Relaxed structures: TaNb2C3

One point defect at a time was put into TaNb2C3: C vacancy (site 1 of 2); Ta-on-Nb antisite. The perfect cell has 30 atoms. Its lattice was held, and the atoms relaxed.

A neutral C vacancy (site 1 of 2) in TaNb2C3 (Immm), 30-atom cell, relaxed in PBE (VASP):
29
Lattice="-4.7537 -2.2402 -4.7553 -4.7537 -2.2402 4.7553 -6.3383 4.4804 0" pbc="T T T"
Ta -7.99 0.017 -4.699
Nb -6.353 -2.253 -3.16
C -9.502 -0.009 -3.182
C -6.338 0 -3.203
Nb -9.507 2.24 -3.206
C -7.933 -2.234 -1.564
Nb -7.913 -0.011 -1.596
Nb -4.764 0.011 -1.596
Nb -11.079 0.077 -1.587
C -11.088 2.227 -1.57
C -7.927 2.253 -1.57
Ta -6.346 -2.24 0.012
C -12.659 -0.01 -0.009
C -9.507 -0.009 -0.004
C -6.338 0 0.014
C -3.17 0.009 -0.004
Ta -9.507 2.24 0.029
Ta -6.33 2.24 0.012
Ta -9.441 -2.258 0.056
Nb -7.999 0.021 1.528
Nb -4.677 -0.021 1.528
C -7.928 -2.231 1.573
C -4.77 -2.228 1.577
Nb -11.077 0.013 1.595
C -7.907 2.228 1.577
Nb -6.351 -2.318 3.168
C -9.497 -0.006 3.191
Nb -9.507 2.24 3.154
C -4.771 -2.23 4.746

A neutral Ta-on-Nb antisite in TaNb2C3 (Immm), 30-atom cell, relaxed in PBE (VASP):
30
Lattice="-4.7537 -2.2402 -4.7553 -4.7537 -2.2402 4.7553 -6.3383 4.4804 0" pbc="T T T"
Ta -7.925 0.003 -4.752
C -9.507 0 -3.19
C -6.338 -0.002 -3.191
Nb -9.516 2.231 -3.161
Nb -6.338 -2.24 -3.148
C -7.923 -2.24 -1.563
C -4.754 -2.24 -1.563
Nb -11.09 -0.007 -1.6
Nb -7.925 0.007 -1.6
Nb -4.761 0.006 -1.6
C -7.924 2.253 -1.565
Ta -9.501 -2.235 0.005
Ta -6.338 -2.24 -0.006
C -12.676 0 -0.001
C -9.507 0 -0.001
C -6.339 0 -0.001
C -3.16 -0.001 -0.009
Ta -9.514 2.235 0.005
Ta -6.337 2.237 0.004
C -7.914 -2.242 1.574
C -4.763 -2.239 1.574
Nb -11.089 -0.006 1.595
Nb -7.926 0.006 1.595
Nb -4.745 0.009 1.594
C -7.923 2.242 1.564
Ta -6.338 -2.24 3.159
C -9.507 0 3.191
C -6.337 -0.012 3.19
Nb -9.5 2.234 3.155
C -4.762 -2.239 4.746
